Relaxed structures: HfZrGa6

In HfZrGa6, one Ga atom in 24 (next to 8 Ga and 4 Hf) was replaced by Al or Sn. All runs used one cell of 32 atoms, in which the atoms and the lattice relaxed.

HfZrGa6 (P4/mmm), relaxed in r2SCAN (our DFT code):
{"group": "P4/mmm", "cell": {"a": 4.064, "c": 8.204}, "sites": [["Ga", "1c", 0.5, 0.5, 0], ["Ga", "1d", 0.5, 0.5, 0.5], ["Ga", "4i", 0, 0.5, 0.2481], ["Hf", "1a", 0, 0, 0], ["Zr", "1b", 0, 0, 0.5]]}

HfZrGa6 (P4/mmm), relaxed in PBEsol (our DFT code):
{"group": "P4/mmm", "cell": {"a": 4.035, "c": 8.181}, "sites": [["Ga", "1c", 0.5, 0.5, 0], ["Ga", "1d", 0.5, 0.5, 0.5], ["Ga", "4i", 0, 0.5, 0.2485], ["Hf", "1a", 0, 0, 0], ["Zr", "1b", 0, 0, 0.5]]}

HfZrGa6 (P4/mmm), relaxed in LDA (GPAW):
{"group": "P4/mmm", "cell": {"a": 4.005, "c": 8.099}, "sites": [["Ga", "1c", 0.5, 0.5, 0], ["Ga", "1d", 0.5, 0.5, 0.5], ["Ga", "4i", 0, 0.5, 0.2488], ["Hf", "1a", 0, 0, 0], ["Zr", "1b", 0, 0, 0.5]]}

HfZrGa6 (P4/mmm), relaxed in r2SCAN+rVV10 (our DFT code):
{"group": "P4/mmm", "cell": {"a": 4.052, "c": 8.166}, "sites": [["Ga", "1c", 0.5, 0.5, 0], ["Ga", "1d", 0.5, 0.5, 0.5], ["Ga", "4i", 0, 0.5, 0.2481], ["Hf", "1a", 0, 0, 0], ["Zr", "1b", 0, 0, 0.5]]}

HfZrGa6 (P4/mmm), relaxed in HSE06 (our DFT code):
{"group": "P4/mmm", "cell": {"a": 4.076, "c": 8.238}, "sites": [["Ga", "1c", 0.5, 0.5, 0], ["Ga", "1d", 0.5, 0.5, 0.5], ["Ga", "4i", 0, 0.5, 0.2488], ["Hf", "1a", 0, 0, 0], ["Zr", "1b", 0, 0, 0.5]]}

Al substituting for Ga (next to 8 Ga and 4 Hf) in HfZrGa6 (P4/mmm), 1 in 24, relaxed in r2SCAN (our DFT code):
{"group": "I4/mmm", "cell": {"a": 8.134, "c": 16.382}, "sites": [["Al", "2b", 0, 0, 0.5], ["Ga", "2a", 0, 0, 0], ["Ga", "4c", 0, 0.5, 0], ["Ga", "4d", 0, 0.5, 0.25], ["Ga", "4e", 0, 0, 0.2519], ["Ga", "16n", 0, 0.2467, 0.3777], ["Ga", "16n", 0, 0.2515, 0.1251], ["Hf", "8h", 0.246, 0.246, 0], ["Zr", "8f", 0.25, 0.25, 0.25]]}

Al substituting for Ga (next to 8 Ga and 4 Hf) in HfZrGa6 (P4/mmm), 1 in 24, relaxed in PBEsol (our DFT code):
{"group": "I4/mmm", "cell": {"a": 8.083, "c": 16.315}, "sites": [["Al", "2b", 0, 0, 0.5], ["Ga", "2a", 0, 0, 0], ["Ga", "4c", 0, 0.5, 0], ["Ga", "4d", 0, 0.5, 0.25], ["Ga", "4e", 0, 0, 0.2516], ["Ga", "16n", 0, 0.2476, 0.3772], ["Ga", "16n", 0, 0.2512, 0.1252], ["Hf", "8h", 0.2464, 0.2464, 0], ["Zr", "8f", 0.25, 0.25, 0.25]]}

Al substituting for Ga (next to 8 Ga and 4 Hf) in HfZrGa6 (P4/mmm), 1 in 24, relaxed in r2SCAN+rVV10 (our DFT code):
{"group": "I4/mmm", "cell": {"a": 8.116, "c": 16.275}, "sites": [["Al", "2b", 0, 0, 0.5], ["Ga", "2a", 0, 0, 0], ["Ga", "4c", 0, 0.5, 0], ["Ga", "4d", 0, 0.5, 0.25], ["Ga", "4e", 0, 0, 0.2518], ["Ga", "16n", 0, 0.2469, 0.3776], ["Ga", "16n", 0, 0.2514, 0.1251], ["Hf", "8h", 0.2459, 0.2459, 0], ["Zr", "8f", 0.25, 0.25, 0.25]]}

Al substituting for Ga (next to 8 Ga and 4 Hf) in HfZrGa6 (P4/mmm), 1 in 24, relaxed in HSE06 (our DFT code):
{"group": "I4/mmm", "cell": {"a": 8.158, "c": 16.453}, "sites": [["Al", "2b", 0, 0, 0.5], ["Ga", "2a", 0, 0, 0], ["Ga", "4c", 0, 0.5, 0], ["Ga", "4d", 0, 0.5, 0.25], ["Ga", "4e", 0, 0, 0.2517], ["Ga", "16n", 0, 0.2474, 0.3771], ["Ga", "16n", 0, 0.2512, 0.1253], ["Hf", "8h", 0.2467, 0.2467, 0], ["Zr", "8f", 0.25, 0.25, 0.25]]}

Sn substituting for Ga (next to 8 Ga and 4 Hf) in HfZrGa6 (P4/mmm), 1 in 24, relaxed in r2SCAN (our DFT code):
{"group": "I4/mmm", "cell": {"a": 8.195, "c": 16.41}, "sites": [["Ga", "2a", 0, 0, 0], ["Ga", "4c", 0, 0.5, 0], ["Ga", "4d", 0, 0.5, 0.25], ["Ga", "4e", 0, 0, 0.2548], ["Ga", "16n", 0, 0.2478, 0.1255], ["Ga", "16n", 0, 0.2603, 0.3751], ["Hf", "8h", 0.243, 0.243, 0], ["Sn", "2b", 0, 0, 0.5], ["Zr", "8f", 0.25, 0.25, 0.25]]}

Sn substituting for Ga (next to 8 Ga and 4 Hf) in HfZrGa6 (P4/mmm), 1 in 24, relaxed in PBEsol (our DFT code):
{"group": "I4/mmm", "cell": {"a": 8.139, "c": 16.341}, "sites": [["Ga", "2b", 0, 0, 0.5], ["Ga", "4c", 0, 0.5, 0], ["Ga", "4d", 0, 0.5, 0.25], ["Ga", "4e", 0, 0, 0.245], ["Ga", "16n", 0, 0.2474, 0.3744], ["Ga", "16n", 0, 0.26, 0.1251], ["Hf", "8h", 0.2435, 0.2435, 0.5], ["Sn", "2a", 0, 0, 0], ["Zr", "8f", 0.25, 0.25, 0.25]]}

Sn substituting for Ga (next to 8 Ga and 4 Hf) in HfZrGa6 (P4/mmm), 1 in 24, relaxed in LDA (GPAW):
{"group": "I4/mmm", "cell": {"a": 8.072, "c": 16.193}, "sites": [["Ga", "2a", 0, 0, 0], ["Ga", "4c", 0, 0.5, 0], ["Ga", "4d", 0, 0.5, 0.25], ["Ga", "4e", 0, 0, 0.2545], ["Ga", "16n", 0, 0.2475, 0.1257], ["Ga", "16n", 0, 0.2592, 0.3747], ["Hf", "8h", 0.2437, 0.2437, 0], ["Sn", "2b", 0, 0, 0.5], ["Zr", "8f", 0.25, 0.25, 0.25]]}

Sn substituting for Ga (next to 8 Ga and 4 Hf) in HfZrGa6 (P4/mmm), 1 in 24, relaxed in r2SCAN+rVV10 (our DFT code):
{"group": "I4/mmm", "cell": {"a": 8.167, "c": 16.343}, "sites": [["Ga", "2a", 0, 0, 0], ["Ga", "4c", 0, 0.5, 0], ["Ga", "4d", 0, 0.5, 0.25], ["Ga", "4e", 0, 0, 0.2547], ["Ga", "16n", 0, 0.2478, 0.1254], ["Ga", "16n", 0, 0.2601, 0.3751], ["Hf", "8h", 0.2433, 0.2433, 0], ["Sn", "2b", 0, 0, 0.5], ["Zr", "8f", 0.25, 0.25, 0.25]]}

Sn substituting for Ga (next to 8 Ga and 4 Hf) in HfZrGa6 (P4/mmm), 1 in 24, relaxed in HSE06 (our DFT code):
{"group": "I4/mmm", "cell": {"a": 8.213, "c": 16.488}, "sites": [["Ga", "2a", 0, 0, 0], ["Ga", "4c", 0, 0.5, 0], ["Ga", "4d", 0, 0.5, 0.25], ["Ga", "4e", 0, 0, 0.2544], ["Ga", "16n", 0, 0.2477, 0.1257], ["Ga", "16n", 0, 0.2593, 0.3746], ["Hf", "8h", 0.2438, 0.2438, 0], ["Sn", "2b", 0, 0, 0.5], ["Zr", "8f", 0.25, 0.25, 0.25]]}
